Ti3MoAl4 (C2)

This crystal was derived from Ti3TaAl4 (C2; itself made from Ti by substitution) by replacing Ta by Mo.

How was it computed?
Our DFT code relaxed the cell in r2SCAN, with our DFT code's soft PAW datasets, plane waves to 500 eV, Gaussian smearing of 0.1 eV. That geometry also served for the hybrid HSE06 (our DFT code). A copy was also relaxed with PBEsol (our DFT code) and the machine-learned potential MACE-MPA-0.

Computing times, on virtual CPUs of a shared AMD EPYC server
Method | k-points | One run
r2SCAN (our DFT code) | 9×9×7 | 2.2 min on 1 CPU
PBEsol (our DFT code) | 9×9×7 | 93 s on 1 CPU
r2SCAN+SOC (VASP) | 9×9×7 | not given
HSE06 (our DFT code) | 7×7×6 | 2 min on 4 CPUs
MACE-MPA-0 | n/a | under 1 s on 1 CPU
One run is the wall time to compute the 8-atom cell from scratch, at fixed geometry with those k-points, plus any analysis of its bands, orbitals and charges, which differs between methods.

HSE06 tends to make a metal's bands too wide and its moments too large, so a GGA is often nearer to measurement. The density of states is a broadened average over interpolated bands, and can be 20% or more from the value at the Fermi level itself.

What does the calculation predict?
Property | r2SCAN | HSE06 | PBEsol | MACE-MPA-0
Formation energy (eV/atom) | −0.325 | n/a | −0.290 | −0.318
Volume per atom (Å³) | 15.78 | n/a | 15.56 | 15.82
Density of states at E_F (states/eV per atom) | 0.79 | 0.59 | 0.85 | n/a
Highest phonon at Γ (cm⁻¹) | n/a | n/a | 400 | 321

It has no band gap in r2SCAN, and the states at the Fermi level are mainly Ti d. It has none in HSE06 either.

What is known of its stability?
At 0 K, PBEsol finds it unstable against strain.

Where are the atoms?
Monoclinic, C2 (No. 5), with a = 9.319 Å, b = 4.975 Å, c = 5.651 Å, β = 105.4°
Al 4c (0.243, 0.285, 0.375), 4c (0.491, 0.476, 0.267)
Ti 2a (0, 0.414, 0), 4c (0.228, 0.787, 0.109)
Mo 2b (0, 0.490, 1/2)